Relaxed structures: Zr6Ti12O

Films of Zr6Ti12O were cut with (0001) or (11-20) faces. Each has the bulk's composition, and bare surfaces. Indices refer to the conventional cell of the ordered crystal (R-3m). The in-plane lattice was held at the bulk's, and all atoms relaxed.

The (0001) surface of Zr6Ti12O (R-3m), 9.6 Å film, relaxed in r2SCAN:
38
Lattice="9.1651 0 0 -4.5826 7.9372 0 0 0 20.36" pbc="T T F"
Zr 1.579 0.911 6.643
Zr 7.586 0.911 6.643
Ti 4.583 0.978 6.581
Ti 3.138 3.48 6.581
Ti 6.027 3.48 6.581
Zr 4.583 6.114 6.643
Ti 0 3.525 6.72
Ti -1.53 6.175 6.72
Ti 1.53 6.175 6.72
O 4.583 2.646 7.776
Ti 3.096 1.788 8.877
Ti 6.069 1.788 8.877
Zr -1.6 4.367 8.908
Zr 1.6 4.367 8.908
Ti 4.583 4.362 8.877
Zr 0 7.14 8.908
Ti 0 1.716 8.968
Ti -3.097 7.079 8.968
Ti 3.097 7.079 8.968
Ti 1.486 0.858 11.392
Ti 7.679 0.858 11.392
Ti 4.583 6.222 11.392
Zr 4.583 0.798 11.452
Ti 0 3.575 11.483
Zr 2.982 3.57 11.452
Zr 6.183 3.57 11.452
Ti -1.486 6.15 11.483
Ti 1.486 6.15 11.483
O 0 5.291 12.584
Ti 3.053 1.763 13.64
Ti 6.112 1.763 13.64
Ti 4.583 4.412 13.64
Zr 0 1.823 13.717
Zr -3.004 7.026 13.717
Zr 3.004 7.026 13.717
Ti -1.445 4.457 13.779
Ti 1.445 4.457 13.779
Ti 0 6.96 13.779

The (0001) surface of Zr6Ti12O (R-3m), 9.6 Å film, relaxed in PBEsol:
38
Lattice="9.0352 0 0 -4.5176 7.8247 0 0 0 20.36" pbc="T T F"
Ti 4.518 0.952 6.608
Ti 3.083 3.436 6.608
Ti 5.952 3.436 6.608
Zr 1.55 0.895 6.677
Zr 7.486 0.895 6.677
Zr 4.518 6.035 6.677
Ti 0 3.471 6.751
Ti -1.512 6.089 6.751
Ti 1.512 6.089 6.751
O 4.518 2.608 7.795
Ti 3.042 1.756 8.895
Ti 5.993 1.756 8.895
Zr -1.572 4.309 8.924
Zr 1.572 4.309 8.924
Ti 4.518 4.312 8.895
Zr 0 7.032 8.924
Ti 0 1.689 8.989
Ti -3.055 6.98 8.989
Ti 3.055 6.98 8.989
Ti 1.463 0.845 11.371
Zr 4.518 0.793 11.436
Ti 7.572 0.845 11.371
Zr 2.945 3.516 11.436
Zr 6.09 3.516 11.436
Ti 4.518 6.135 11.371
Ti 0 3.512 11.465
Ti -1.476 6.069 11.465
Ti 1.476 6.069 11.465
O 0 5.216 12.565
Ti 3.006 1.735 13.609
Ti 6.03 1.735 13.609
Ti 4.518 4.354 13.609
Zr 0 1.789 13.683
Zr -2.968 6.93 13.683
Zr 2.968 6.93 13.683
Ti -1.434 4.388 13.752
Ti 1.434 4.388 13.752
Ti 0 6.873 13.752

The (11-20) surface of Zr6Ti12O (R-3m), 9.0 Å film, relaxed in r2SCAN:
38
Lattice="11.0171 0.0299 0 -1.7152 6.9572 0 0 0 20.5945" pbc="T T F"
Zr 1.702 0.687 6.447
Zr 7.6 6.3 6.447
Ti 4.982 1.437 6.607
Ti 4.32 5.55 6.607
Ti 8.772 3.156 6.767
Ti 0.53 3.831 6.767
O 5.509 0.015 7.934
Ti 7.425 0.943 8.002
Zr 3.127 3.317 8.006
Zr 6.174 3.67 8.006
Ti 1.876 6.044 8.002
Ti 10.345 1.382 8.096
Ti -1.043 5.605 8.096
Ti 4.889 1.339 9.446
Ti 4.413 5.648 9.446
Zr 1.857 0.959 9.548
Zr 7.445 6.028 9.548
Ti 8.745 3.214 9.567
Ti 0.557 3.773 9.567
Zr 7.366 0.974 11.046
Ti 3.236 3.199 11.027
Ti 6.065 3.788 11.027
Zr 1.936 6.013 11.046
Ti 10.398 1.354 11.149
Ti -1.096 5.633 11.149
Ti 4.836 1.367 12.499
Ti 4.466 5.62 12.499
Ti 1.917 0.928 12.592
Zr 8.636 3.332 12.588
Zr 0.666 3.655 12.588
Ti 7.385 6.059 12.592
O 0 0 12.66
Ti 3.263 3.141 13.828
Ti 6.039 3.846 13.828
Ti 10.491 1.452 13.988
Ti -1.189 5.535 13.988
Zr 7.211 0.702 14.147
Zr 2.091 6.285 14.147

The (11-20) surface of Zr6Ti12O (R-3m), 9.0 Å film, relaxed in PBEsol:
38
Lattice="10.9135 0.0008 0 -1.7172 6.8728 0 0 0 20.5945" pbc="T T F"
Zr 1.674 0.656 6.5
Zr 7.523 6.217 6.5
Ti 4.922 1.393 6.651
Ti 4.275 5.48 6.651
Ti 8.691 3.098 6.811
Ti 0.505 3.775 6.811
O 5.457 0 7.985
Ti 7.357 0.91 8.029
Zr 3.082 3.246 8.018
Zr 6.115 3.627 8.018
Ti 1.84 5.963 8.029
Ti 10.257 1.362 8.139
Ti -1.061 5.512 8.139
Ti 4.852 1.324 9.466
Ti 4.344 5.55 9.466
Zr 1.841 0.93 9.554
Ti 8.646 3.155 9.585
Ti 0.551 3.718 9.585
Zr 7.356 5.944 9.554
Zr 7.297 0.93 11.04
Ti 3.189 3.155 11.01
Ti 6.007 3.719 11.01
Zr 1.899 5.943 11.04
Ti 10.309 1.324 11.129
Ti -1.113 5.549 11.129
Ti 4.801 1.361 12.455
Ti 4.396 5.512 12.455
O 0 0 12.609
Ti 1.9 0.91 12.565
Zr 8.538 3.247 12.577
Zr 0.658 3.627 12.577
Ti 7.296 5.964 12.565
Ti 3.234 3.098 13.784
Ti 5.962 3.776 13.784
Ti 10.378 1.394 13.944
Ti -1.182 5.48 13.944
Zr 7.13 0.657 14.094
Zr 2.066 6.217 14.094
